Relaxed structures: Zr4N

In Zr4N, one N atom in 8 was replaced by C, O or S. All runs used one cell of 40 atoms, in which the atoms and the lattice relaxed.

Zr4N (Pm-3m), relaxed in r2SCAN+rVV10:
{"group": "Pm-3m", "cell": {"a": 4.552}, "sites": [["N", "1b", 0.5, 0.5, 0.5], ["Zr", "1a", 0, 0, 0], ["Zr", "3c", 0, 0.5, 0.5]]}

C substituting for N in Zr4N (Pm-3m), 1 in 8, relaxed in r2SCAN:
{"group": "Pm-3m", "cell": {"a": 9.146}, "sites": [["C", "1a", 0, 0, 0], ["N", "1b", 0.5, 0.5, 0.5], ["N", "3c", 0, 0.5, 0.5], ["N", "3d", 0, 0, 0.5], ["Zr", "6e", 0, 0, 0.2522], ["Zr", "6f", 0.2504, 0.5, 0.5], ["Zr", "8g", 0.251, 0.251, 0.251], ["Zr", "12h", 0, 0.2504, 0.5]]}

C substituting for N in Zr4N (Pm-3m), 1 in 8, relaxed in PBEsol:
{"group": "Pm-3m", "cell": {"a": 9.039}, "sites": [["C", "1a", 0, 0, 0], ["N", "1b", 0.5, 0.5, 0.5], ["N", "3c", 0, 0.5, 0.5], ["N", "3d", 0, 0, 0.5], ["Zr", "6e", 0, 0, 0.2521], ["Zr", "6f", 0.2503, 0.5, 0.5], ["Zr", "8g", 0.2509, 0.2509, 0.2509], ["Zr", "12h", 0, 0.2503, 0.5]]}

C substituting for N in Zr4N (Pm-3m), 1 in 8, relaxed in r2SCAN+rVV10:
{"group": "Pm-3m", "cell": {"a": 9.121}, "sites": [["C", "1a", 0, 0, 0], ["N", "1b", 0.5, 0.5, 0.5], ["N", "3c", 0, 0.5, 0.5], ["N", "3d", 0, 0, 0.5], ["Zr", "6e", 0, 0, 0.2522], ["Zr", "6f", 0.2504, 0.5, 0.5], ["Zr", "8g", 0.251, 0.251, 0.251], ["Zr", "12h", 0, 0.2503, 0.5]]}

C substituting for N in Zr4N (Pm-3m), 1 in 8, relaxed in HSE06:
{"group": "Pm-3m", "cell": {"a": 9.118}, "sites": [["C", "1a", 0, 0, 0], ["N", "1b", 0.5, 0.5, 0.5], ["N", "3c", 0, 0.5, 0.5], ["N", "3d", 0, 0, 0.5], ["Zr", "6e", 0, 0, 0.2525], ["Zr", "6f", 0.2504, 0.5, 0.5], ["Zr", "8g", 0.251, 0.251, 0.251], ["Zr", "12h", 0, 0.2503, 0.5]]}

O substituting for N in Zr4N (Pm-3m), 1 in 8, relaxed in r2SCAN:
{"group": "Pm-3m", "cell": {"a": 9.123}, "sites": [["N", "1b", 0.5, 0.5, 0.5], ["N", "3c", 0, 0.5, 0.5], ["N", "3d", 0, 0, 0.5], ["O", "1a", 0, 0, 0], ["Zr", "6e", 0, 0, 0.2526], ["Zr", "6f", 0.2499, 0.5, 0.5], ["Zr", "8g", 0.2488, 0.2488, 0.2488], ["Zr", "12h", 0, 0.2504, 0.5]]}

O substituting for N in Zr4N (Pm-3m), 1 in 8, relaxed in PBEsol:
{"group": "Pm-3m", "cell": {"a": 9.017}, "sites": [["N", "1b", 0.5, 0.5, 0.5], ["N", "3c", 0, 0.5, 0.5], ["N", "3d", 0, 0, 0.5], ["O", "1a", 0, 0, 0], ["Zr", "6e", 0, 0, 0.2525], ["Zr", "6f", 0.25, 0.5, 0.5], ["Zr", "8g", 0.2488, 0.2488, 0.2488], ["Zr", "12h", 0, 0.2504, 0.5]]}

O substituting for N in Zr4N (Pm-3m), 1 in 8, relaxed in r2SCAN+rVV10:
{"group": "Pm-3m", "cell": {"a": 9.098}, "sites": [["N", "1b", 0.5, 0.5, 0.5], ["N", "3c", 0, 0.5, 0.5], ["N", "3d", 0, 0, 0.5], ["O", "1a", 0, 0, 0], ["Zr", "6e", 0, 0, 0.2525], ["Zr", "6f", 0.2499, 0.5, 0.5], ["Zr", "8g", 0.2488, 0.2488, 0.2488], ["Zr", "12h", 0, 0.2503, 0.5]]}

O substituting for N in Zr4N (Pm-3m), 1 in 8, relaxed in HSE06:
{"group": "Pm-3m", "cell": {"a": 9.096}, "sites": [["N", "1b", 0.5, 0.5, 0.5], ["N", "3c", 0, 0.5, 0.5], ["N", "3d", 0, 0, 0.5], ["O", "1a", 0, 0, 0], ["Zr", "6e", 0, 0, 0.2528], ["Zr", "6f", 0.2498, 0.5, 0.5], ["Zr", "8g", 0.2489, 0.2489, 0.2489], ["Zr", "12h", 0, 0.2503, 0.5]]}

S substituting for N in Zr4N (Pm-3m), 1 in 8, relaxed in r2SCAN:
{"group": "Pm-3m", "cell": {"a": 9.207}, "sites": [["N", "1b", 0.5, 0.5, 0.5], ["N", "3c", 0, 0.5, 0.5], ["N", "3d", 0, 0, 0.5], ["S", "1a", 0, 0, 0], ["Zr", "6e", 0, 0, 0.2681], ["Zr", "6f", 0.2519, 0.5, 0.5], ["Zr", "8g", 0.2492, 0.2492, 0.2492], ["Zr", "12h", 0, 0.2529, 0.5]]}

S substituting for N in Zr4N (Pm-3m), 1 in 8, relaxed in PBEsol:
{"group": "Pm-3m", "cell": {"a": 9.102}, "sites": [["N", "1b", 0.5, 0.5, 0.5], ["N", "3c", 0, 0.5, 0.5], ["N", "3d", 0, 0, 0.5], ["S", "1a", 0, 0, 0], ["Zr", "6e", 0, 0, 0.2675], ["Zr", "6f", 0.2518, 0.5, 0.5], ["Zr", "8g", 0.2491, 0.2491, 0.2491], ["Zr", "12h", 0, 0.2527, 0.5]]}

S substituting for N in Zr4N (Pm-3m), 1 in 8, relaxed in r2SCAN+rVV10:
{"group": "Pm-3m", "cell": {"a": 9.182}, "sites": [["N", "1b", 0.5, 0.5, 0.5], ["N", "3c", 0, 0.5, 0.5], ["N", "3d", 0, 0, 0.5], ["S", "1a", 0, 0, 0], ["Zr", "6e", 0, 0, 0.2678], ["Zr", "6f", 0.2518, 0.5, 0.5], ["Zr", "8g", 0.2492, 0.2492, 0.2492], ["Zr", "12h", 0, 0.2527, 0.5]]}

S substituting for N in Zr4N (Pm-3m), 1 in 8, relaxed in HSE06:
{"group": "Pm-3m", "cell": {"a": 9.178}, "sites": [["N", "1b", 0.5, 0.5, 0.5], ["N", "3c", 0, 0.5, 0.5], ["N", "3d", 0, 0, 0.5], ["S", "1a", 0, 0, 0], ["Zr", "6e", 0, 0, 0.2684], ["Zr", "6f", 0.2519, 0.5, 0.5], ["Zr", "8g", 0.2489, 0.2489, 0.2489], ["Zr", "12h", 0, 0.2525, 0.5]]}
